Relaxed structures: Sn2SiC

One point defect at a time was put into Sn2SiC: Si vacancy; Sn vacancy (4-fold site); Li interstitial. The perfect cell has 28 atoms. Its lattice was held, and the atoms relaxed.

A neutral Si vacancy in Sn2SiC (R3m), 28-atom cell, relaxed in LDA:
{"group": "R3", "cell": {"a": 10.15, "c": 19.344}, "sites": [["C", "3a", 0, 0, 0.3975], ["C", "9b", 0.0516, 0.811, 0.0686], ["C", "9b", 0.1441, 0.4264, 0.4016], ["Si", "9b", 0.0621, 0.8125, 0.9726], ["Si", "9b", 0.1473, 0.4188, 0.3053], ["Sn", "3a", 0, 0, 0.768], ["Sn", "3a", 0, 0, 0.9139], ["Sn", "9b", 0.0445, 0.8155, 0.4348], ["Sn", "9b", 0.0636, 0.8151, 0.5803], ["Sn", "9b", 0.1437, 0.4275, 0.7722], ["Sn", "9b", 0.1801, 0.4791, 0.9194]]}

A neutral Sn vacancy (4-fold site) in Sn2SiC (R3m), 28-atom cell, relaxed in LDA:
{"group": "R3", "cell": {"a": 10.15, "c": 19.344}, "sites": [["C", "3a", 0, 0, 0.8282], ["C", "9b", 0.0432, 0.8164, 0.4955], ["C", "9b", 0.1422, 0.4256, 0.8297], ["Si", "3a", 0, 0, 0.7315], ["Si", "9b", 0.0294, 0.866, 0.4019], ["Si", "9b", 0.1449, 0.4238, 0.7342], ["Sn", "3a", 0, 0, 0.2148], ["Sn", "9b", 0.0436, 0.8043, 0.8615], ["Sn", "9b", 0.0563, 0.7994, 0.0088], ["Sn", "9b", 0.1392, 0.4262, 0.2008], ["Sn", "9b", 0.1467, 0.4046, 0.3452]]}

A neutral Li interstitial in Sn2SiC (R3m), 28-atom cell, relaxed in LDA:
{"group": "R3", "cell": {"a": 10.15, "c": 19.344}, "sites": [["C", "3a", 0, 0, 0.9666], ["C", "9b", 0.0455, 0.8141, 0.634], ["C", "9b", 0.1512, 0.428, 0.9667], ["Li", "3a", 0, 0, 0.6092], ["Si", "3a", 0, 0, 0.87], ["Si", "9b", 0.0459, 0.8085, 0.5366], ["Si", "9b", 0.146, 0.4292, 0.8701], ["Sn", "3a", 0, 0, 0.3305], ["Sn", "3a", 0, 0, 0.4737], ["Sn", "9b", 0.0415, 0.8047, 0.9996], ["Sn", "9b", 0.0497, 0.8113, 0.144], ["Sn", "9b", 0.1295, 0.413, 0.3367], ["Sn", "9b", 0.1417, 0.4275, 0.4799]]}
